Relaxed structures: Ta2O5

A uniaxial stress strained Ta2O5 along [001]. Positive strain is tensile. The atoms and the rest of the lattice relaxed, so that the only stress is the imposed one.

Ta2O5 (Pmmn), -2% uniaxial strain along [001], relaxed in r2SCAN:
{"group": "Cmmm", "cell": {"a": 3.847, "b": 13.035, "c": 3.799}, "sites": [["O", "2a", 0, 0, 0], ["O", "4i", 0, 0.3156, 0], ["O", "4j", 0, 0.1522, 0.5], ["Ta", "4i", 0, 0.1458, 0]]}

Ta2O5 (Pmmn), -2% uniaxial strain along [001], relaxed in PBEsol:
{"group": "Cmmm", "cell": {"a": 3.849, "b": 13.008, "c": 3.791}, "sites": [["O", "2a", 0, 0, 0], ["O", "4i", 0, 0.3158, 0], ["O", "4j", 0, 0.1533, 0.5], ["Ta", "4i", 0, 0.1462, 0]]}

Ta2O5 (Pmmn), -1% uniaxial strain along [001], relaxed in r2SCAN:
{"group": "Cmmm", "cell": {"a": 3.841, "b": 13.035, "c": 3.838}, "sites": [["O", "2a", 0, 0, 0], ["O", "4i", 0, 0.3151, 0], ["O", "4j", 0, 0.1501, 0.5], ["Ta", "4i", 0, 0.1458, 0]]}

Ta2O5 (Pmmn), -1% uniaxial strain along [001], relaxed in PBEsol:
{"group": "Cmmm", "cell": {"a": 3.843, "b": 13.009, "c": 3.83}, "sites": [["O", "2a", 0, 0, 0], ["O", "4i", 0, 0.3151, 0], ["O", "4j", 0, 0.1507, 0.5], ["Ta", "4i", 0, 0.1461, 0]]}

Ta2O5 (Pmmn), +1% uniaxial strain along [001], relaxed in r2SCAN:
{"group": "Pmmn", "origin": 2, "cell": {"a": 3.833, "b": 12.967, "c": 3.915}, "sites": [["O", "2a", 0.25, 0.25, 0.0091], ["O", "4e", 0.25, 0.1012, 0.5129], ["O", "4e", 0.25, 0.5648, 0.9957], ["Ta", "4e", 0.25, 0.1039, 0.0435]]}

Ta2O5 (Pmmn), +1% uniaxial strain along [001], relaxed in PBEsol:
{"group": "Pmmn", "origin": 2, "cell": {"a": 3.834, "b": 12.957, "c": 3.907}, "sites": [["O", "2a", 0.25, 0.25, 0.0083], ["O", "4e", 0.25, 0.1011, 0.5123], ["O", "4e", 0.25, 0.5647, 0.9961], ["Ta", "4e", 0.25, 0.1036, 0.0383]]}

Ta2O5 (Pmmn), +2% uniaxial strain along [001], relaxed in r2SCAN (doubtful: two programs disagree under PBEsol):
{"group": "Pmmn", "origin": 2, "cell": {"a": 3.829, "b": 12.931, "c": 3.954}, "sites": [["O", "2a", 0.25, 0.25, 0.0114], ["O", "4e", 0.25, 0.1014, 0.5148], ["O", "4e", 0.25, 0.5648, 0.9942], ["Ta", "4e", 0.25, 0.1037, 0.0535]]}

Ta2O5 (Pmmn), +2% uniaxial strain along [001], relaxed in PBEsol (doubtful: two programs disagree under PBEsol):
{"group": "Pmmn", "origin": 2, "cell": {"a": 3.83, "b": 12.92, "c": 3.946}, "sites": [["O", "2a", 0.25, 0.25, 0.0111], ["O", "4e", 0.25, 0.1014, 0.5151], ["O", "4e", 0.25, 0.5647, 0.9945], ["Ta", "4e", 0.25, 0.1034, 0.0499]]}

Ta2O5 (Pmmn), +2% uniaxial strain along [001], other dimensions held, relaxed in r2SCAN:
{"group": "Pmmn", "origin": 2, "cell": {"a": 3.836, "b": 13.003, "c": 3.954}, "sites": [["O", "2a", 0.25, 0.25, 0.0106], ["O", "4e", 0.25, 0.1016, 0.5126], ["O", "4e", 0.25, 0.5646, 0.9949], ["Ta", "4e", 0.25, 0.104, 0.0506]]}

Ta2O5 (Pmmn), +2% uniaxial strain along [001], other dimensions held, relaxed in PBEsol:
{"group": "Pmmn", "origin": 2, "cell": {"a": 3.838, "b": 12.993, "c": 3.946}, "sites": [["O", "2a", 0.25, 0.25, 0.0101], ["O", "4e", 0.25, 0.1016, 0.5127], ["O", "4e", 0.25, 0.5645, 0.9952], ["Ta", "4e", 0.25, 0.1037, 0.0466]]}
